Hexagonal Tl3CO3F from first principles

The starting structure is Materials Project mp-555013.

Structure relaxed by HSE06 in our DFT code. Relaxed separately: r2SCAN (our DFT code) and the machine-learned potential SevenNet-0.

Computing times, on virtual CPUs of a shared Intel Xeon server
Method | k-points | One run
HSE06 (our DFT code) | 2×3×2 | 96 s on 1 CPU
r2SCAN (our DFT code) | 4×5×4 | 61 s on 1 CPU
r2SCAN (our DFT code, second run) | 4×5×4 | 47 s on 1 CPU
DD-RSH-CAM (VASP) | 2×3×2 | not given
SevenNet-0 | n/a | under 1 s on 1 CPU
One run is the wall time to compute the 16-atom cell from scratch, at fixed geometry with those k-points, plus any analysis of its bands, orbitals and charges, which differs between methods. One run of DD-RSH-CAM (VASP) leaves out the run for its permittivity. Semilocal runs correct the energies, forces and stresses of HSE06 (our DFT code) for a coarse k-mesh, and a single run's time leaves them out.

Spin-orbit coupling is left out of the properties listed below, though the crystal holds Tl. The formation energy's elemental references include diamond-cubic C. The HSE06 k-mesh is coarse, which can put its gap about 0.05 eV off.

Property | HSE06 | r2SCAN | SevenNet-0
Band gap (eV) | 3.64 | 2.94 | n/a
Formation energy (eV/atom) | −1.294 | −1.398 | −1.328
Volume per atom (Å³) | 19.82 | 18.38 | 19.73
Bulk modulus (GPa) | n/a | n/a | 17
Harmonic-mean electron mass (m_e) | n/a | 0.822 | n/a

In HSE06 the gap is indirect. The hybrid DD-RSH-CAM in the program VASP disagrees on the band gap, giving 4.77 eV. Local-orbital LDA in the program SIESTA disagrees on the volume per atom, giving 16.66 Å³.

At 0 K, HSE06 finds it unstable, with imaginary vibration at the zone centre (down to 36i cm⁻¹).

The crystal is hexagonal (P63/m). Its primitive cell in extended XYZ format, in Å:
16
Lattice="7.6283 0 -0.0027 0 6.2911 0 -3.8118 0 6.6077" pbc="T T T"
C 3.815 4.718 2.201
C 0.002 1.573 4.404
O 3.06 4.718 1.161
O 0.757 1.573 5.444
O 3.292 4.718 3.375
O 0.524 1.573 3.23
O 5.093 4.718 2.067
O -1.276 1.573 4.538
F 0 3.146 0
F 0 0 0
Tl -2.281 4.718 4.907
Tl 6.098 1.573 1.698
Tl 0.707 4.718 2.176
Tl 3.109 1.573 4.429
Tl 1.579 4.718 6.129
Tl 2.238 1.573 0.475